Relaxed structures: CoSi

The amount of Fe in CoSi was varied, by putting it in place of one Co atom in cells of 32, 16 and 8 atoms. In each cell the atoms and the lattice relaxed.

Fe substituting for Co in CoSi (P213), 6.25% Fe, relaxed in PBEsol (VASP):
{"group": "R3", "cell": {"a": 12.419, "c": 7.592}, "sites": [["Co", "9b", 0.0131, 0.6318, 0.131], ["Co", "9b", 0.0138, 0.1317, 0.1319], ["Co", "9b", 0.0351, 0.2161, 0.4653], ["Co", "9b", 0.1664, 0.8329, 0.9379], ["Co", "9b", 0.1794, 0.4641, 0.4642], ["Fe", "3a", 0, 0, 0.6066], ["Si", "3a", 0, 0, 0.9071], ["Si", "9b", 0.0002, 0.5005, 0.9064], ["Si", "9b", 0.0522, 0.8547, 0.6967], ["Si", "9b", 0.0526, 0.3552, 0.6984], ["Si", "9b", 0.135, 0.1137, 0.3661], ["Si", "9b", 0.1456, 0.698, 0.6975]]}

Fe substituting for Co in CoSi (P213), 12.5% Fe, spin-polarized, relaxed in PBEsol (VASP):
{"group": "R3", "cell": {"a": 6.213, "c": 15.192}, "sites": [["Co", "3a", 0, 0, 0.927], ["Co", "9b", 0.0253, 0.2606, 0.1902], ["Co", "9b", 0.0264, 0.262, 0.6908], ["Fe", "3a", 0, 0, 0.429], ["Si", "3a", 0, 0, 0.0775], ["Si", "3a", 0, 0, 0.5787], ["Si", "9b", 0.1053, 0.71, 0.4738], ["Si", "9b", 0.1063, 0.7103, 0.9745]]}

Fe substituting for Co in CoSi (P213), 25% Fe, spin-polarized, relaxed in PBEsol (VASP):
{"group": "R3", "cell": {"a": 6.221, "c": 7.601}, "sites": [["Co", "9b", 0.0985, 0.691, 0.0467], ["Fe", "3a", 0, 0, 0.8576], ["Si", "3a", 0, 0, 0.1559], ["Si", "9b", 0.0445, 0.2707, 0.6154]]}
